BaIn2Sb (P4mm)

The starting structure is a calculated one from the Alexandria database (agm003172077).

How was it computed?
Structure relaxed by r2SCAN in our DFT code. Relaxed separately: the hybrid HSE06 (our DFT code).

Computing times, on virtual CPUs of a shared AMD EPYC server
Method | k-points | One run
r2SCAN (our DFT code) | 9×9×7 | 58 s on 1 CPU
r2SCAN (VASP) | 9×9×7 | not given
r2SCAN+D3(BJ) (VASP) | 9×9×7 | not given
SCAN+rVV10 (VASP) | 9×9×7 | not given
HISS (our DFT code) | 7×7×6 | 44 s on 4 CPUs
HSE06 (our DFT code) | 7×7×6 | 48 s on 4 CPUs
One run is the wall time to compute the 4-atom cell from scratch, at fixed geometry with those k-points, plus any analysis of its bands, orbitals and charges, which differs between methods.

The plasma energy is the unscreened one, from the bands' slopes on the Fermi surface, which was sampled on a fine grid of its own, and not on the k-mesh. It is not the plasmon's energy, which is shifted by transitions between bands. Among metals that have been measured, Drude fits to optical data mostly come within 10% of such values for simple and noble metals. They are up to about 40% lower for transition metals and their compounds, and lower still for strongly correlated ones. The mean over directions is a root mean square, and can be far from the value in any one direction: here the values in the basal plane and along c differ by a factor of up to 4.2. The product ρλ of resistivity and mean free path follows from the Fermi surface alone, which was sampled on a fine grid of its own, and not on the k-mesh. It assumes one mean free path λ for all electrons, and gives neither ρ nor λ by itself. The smaller it is, the less resistivity a thin film's or wire's surfaces add. As a guide to real films it is rough: among metals that have been measured, fits to resistivity against thickness match it for some, and are larger for most, at times tenfold. The mean over directions is a harmonic one, and can be far from the value in any one direction: here the values in the basal plane and along c differ more than tenfold. HSE06 tends to make a metal's bands too wide and its moments too large, so a GGA is often nearer to measurement.

Where are the atoms?
The crystal is tetragonal (P4mm). Its primitive cell in POSCAR format:
BaIn2Sb
1.0
4.5941 0 0
0 4.5941 0
0 0 6.4444
In Sb Ba
2 1 1
Direct
0.5 0 0.4591
0 0.5 0.4591
0.5 0.5 0.7874
0 0 0.0054

What does the calculation predict?
Property | r2SCAN | HSE06
Formation energy (eV/atom) | −0.640 | −0.577
Volume per atom (Å³) | 34.00 | 33.99
Drude plasma energy (mean over directions), in eV | 2.93 | n/a
Resistivity times mean free path, ρλ (mean over directions), in 10⁻¹⁶ Ω m² | 41.7 | n/a

It has no band gap in r2SCAN. It has none in HISS or HSE06 either.

What is known of its stability?
At 0 K, PBEsol in our DFT code finds no imaginary vibration in a supercell of 72 atoms.